Relaxed structures: B6O

In B6O, every B atom was replaced by Al or Ga. Each began in the structure of B6O, and the atoms and the lattice relaxed within its symmetry.

Al6O (R-3m), relaxed in r2SCAN (VASP):
{"group": "R-3m", "cell": {"a": 7.373, "c": 19.144}, "sites": [["Al", "18h", 0.053, 0.5265, 0.308], ["Al", "18h", 0.0899, 0.5449, 0.5592], ["O", "6c", 0, 0, 0.371]]}

Al6O (R-3m), relaxed in PBEsol (VASP):
{"group": "R-3m", "cell": {"a": 7.361, "c": 19.207}, "sites": [["Al", "18h", 0.0527, 0.5264, 0.3078], ["Al", "18h", 0.0886, 0.5443, 0.5592], ["O", "6c", 0, 0, 0.3727]]}

Ga6O (R-3m), relaxed in PBEsol (VASP):
{"group": "R-3m", "cell": {"a": 7.341, "c": 18.384}, "sites": [["Ga", "18h", 0.0393, 0.5196, 0.3062], ["Ga", "18h", 0.0955, 0.5477, 0.5559], ["O", "6c", 0, 0, 0.3748]]}
